Crystal record: Pt3AgCu8 (C2/m)

The starting structure is that of PtCu3 (Pm-3m), with 1/9 of the Cu replaced by Ag in one ordered arrangement.

The geometry is from r2SCAN (our DFT code, 500 eV cutoff) under symmetry constraints. Single-point runs followed with the hybrid HSE06 (our DFT code). Values from PBEsol (our DFT code) and the machine-learned potential PET-OMat-S follow a separate relaxation.

Computing times, on virtual CPUs of a shared AMD EPYC server
Method | k-points | One run
r2SCAN (our DFT code) | 7×7×5 | 2.1 min on 1 CPU
r2SCAN (VASP) | 7×7×5 | not given
PBEsol (our DFT code) | 7×7×5 | 90 s on 1 CPU
r2SCAN+rVV10 (our DFT code) | 7×7×5 | 81 s on 1 CPU
HSE06 (our DFT code) | 7×7×5 | 60 s on 12 CPUs
PET-OMat-S | n/a | under 1 s on 1 CPU
One run is the wall time to compute the 12-atom cell from scratch, at fixed geometry with those k-points, plus any analysis of its bands, orbitals and charges, which differs between methods.

HSE06 tends to make a metal's bands too wide and its moments too large, so a GGA is often nearer to measurement. The density of states is a broadened average over interpolated bands, and can be 20% or more from the value at the Fermi level itself.

The crystal is monoclinic (C2/m). Its primitive cell in fractional coordinates:
a, b, c = 5.238, 5.238, 6.45 Å; α, β, γ = 87.44°, 87.44°, 61.78°
Cu 0.5 0 0.5
Cu 0.6773 0.1651 0.8407
Cu 0.1706 0.1706 0.8269
Cu 0.1651 0.6773 0.8407
Cu 0.3227 0.8349 0.1593
Cu 0.8294 0.8294 0.1731
Cu 0.8349 0.3227 0.1593
Cu 0 0.5 0.5
Ag 0.5 0.5 0.5
Pt 0.6737 0.6737 0.8407
Pt 0.3263 0.3263 0.1593
Pt 0 0 0.5

Formation energy (eV/atom): r2SCAN gives −0.109, PBEsol gives −0.085, PET-OMat-S gives −0.101
Volume per atom (Å³): r2SCAN gives 12.98, PBEsol gives 12.77, PET-OMat-S gives 13.32
Bulk modulus (GPa): PBEsol gives 192, PET-OMat-S gives 162
Density of states within 0.4 eV of E_F (states/eV per atom): r2SCAN gives 0.39, HSE06 gives 0.24, PBEsol gives 0.45
Shear modulus (GPa): PBEsol gives 58, PET-OMat-S gives 53
Debye temperature from elasticity (K): PBEsol gives 302, PET-OMat-S gives 292

It has no band gap in r2SCAN. It has none in HSE06 either.

At 0 K, PBEsol finds no imaginary vibration at the zone centre.